EuZr3O4F6 (Fm-3m)

The starting structure is that of PbZr3O4F6 (Fm-3m), with Pb replaced by Eu.

VASP relaxed the atoms and the lattice in PBE+U, with PBE PAW potentials (O, F, Zr_sv, Eu), a 520 eV cutoff, Gaussian smearing of 0.05 eV, U = 6 eV on Eu f and 4×4×4 k-points along the computed cell's own vectors. The spins are collinear and spin–orbit coupling is left out, so no moment has an orbital part. An atom's moment is the part within a sphere round it, so the atoms' moments needn't add up to the cell's. In a test, a search of spin orders like the one below ended with antiparallel spins for three in four known antiferromagnets, and with parallel ones for seven in eight ferromagnets.

Computing times, on virtual CPUs of a shared Intel Xeon server
Method | k-points | Work | Runs | Total CPU time
PBE+U (VASP) | 4×4×4 | 1 cell of 28 atoms, relaxed | 3 | 3.2 h
A total includes any relaxation, mostly from another method's geometry, and further runs for band edges, spin states, other properties or references, whose cells and meshes can differ.

The PBE+U formation energy is against the pure elements, each relaxed by the same method. It includes the fitted corrections of Wang et al. (2021) that the Materials Project uses: −0.687 eV for each O and −0.462 eV for each F. In a test on known compounds, such values lay typically 0.05 eV per atom from measured enthalpies, and over 0.18 in one case of ten. It doesn't show whether the crystal is stable against other compounds.

The crystal is cubic, Fm-3m (No. 225), with a = 11.024 Å. These and the sites are of the conventional cell, and the computed one has 28 atoms.

Element | Site | Position | Spin moment in PBE+U (μB)
O | 32f | 0.1156, 0.1156, 0.1156 | −0.01
F | 48i | 0, 0.1645, 0.3355 | 0.00
Zr | 24e | 0, 0, 0.2216 | 0.00
Eu | 8c | 1/4, 1/4, 1/4 | 6.74

Net spin moment of the 28-atom cell: PBE+U gives 14.00 μB
Formation energy: PBE+U gives −4.040 eV/atom
Volume: PBE+U gives 11.96 Å³ per atom

In PBE+U the state given has parallel spins, and a gap at the computed k-points. Its spins started with sizes of 7 μB on Eu. The crystal was first relaxed from a start with parallel spins, and one other pattern of signs was then tried at that geometry. The first state is the one given. The other had antiparallel spins that cancel, and lay within 1 meV per atom of Eu of it, above or below. So small a difference leaves the true order open. The relaxation kept the symmetry of the atoms and their starting spins. Any distortions of under 0.02 Å were then averaged out.